Crystal record: Ta3Ti3C4 (P3m1)

This crystal was derived from Hf3Ti3C4 (P3m1; itself made from Ti3C2 by substitution) by replacing Hf by Ta.

GPAW relaxed the cell in PBEsol, with GPAW's PBE PAW data sets, plane waves to 550 eV, Gaussian smearing of 0.1 eV. That geometry also served for r2SCAN (VASP). A copy was also relaxed with the machine-learned potential MACE-MPA-0.

Computing times, on virtual CPUs of a shared server
Method | k-points | One run
PBEsol (GPAW) | 11×11×2 | 3.9 min on 8 CPUs
r2SCAN (VASP) | 11×11×2 | not given
MACE-MPA-0 | n/a | under 1 s on 1 CPU
One run is the wall time to compute the 10-atom cell from scratch, at fixed geometry with those k-points, plus any analysis of its bands, orbitals and charges, which differs between methods.

A machine-learned potential finds that this structure, once disturbed, distorts and gains at least 115 meV per atom. The density of states is a broadened average over interpolated bands, and can be 20% or more from the value at the Fermi level itself. The formation energy's elemental references include diamond-cubic C. The spins were started parallel, and another order may lie lower.

data_Ta3Ti3C4
_symmetry_space_group_name_H-M 'P3m1'
_symmetry_Int_Tables_number 156
_cell_length_a 3.091
_cell_length_b 3.091
_cell_length_c 15.167
_cell_angle_alpha 90
_cell_angle_beta 90
_cell_angle_gamma 120
loop_
_atom_site_label
_atom_site_fract_x
_atom_site_fract_y
_atom_site_fract_z
C1 0.6667 0.3333 0.9138
C2 0.3333 0.6667 0.4176
C3 0.6667 0.3333 0.5852
C4 0.3333 0.6667 0.0893
Ti1 0.6667 0.3333 0.1602
Ti2 0.3333 0.6667 0.6536
Ti3 0 0 0.5002
Ta1 0.3333 0.6667 0.837
Ta2 0.6667 0.3333 0.3417
Ta3 0 0 0.0015

At 0 K, MACE-MPA-0 finds it unstable, with imaginary vibration at the zone centre (down to 70i cm⁻¹).

Property | Method and value
Formation energy (eV/atom) | PBEsol gives −0.578, MACE-MPA-0 gives −0.596
Spin moment per atom (μB) | PBEsol gives 0.03, r2SCAN gives 0.20
Volume per atom (Å³) | PBEsol gives 12.55, MACE-MPA-0 gives 12.83
Density of states at E_F (states/eV per atom) | PBEsol gives 0.63, r2SCAN gives 0.39

It has no band gap in PBEsol, and the states at the Fermi level are mainly Ti d and Ta d.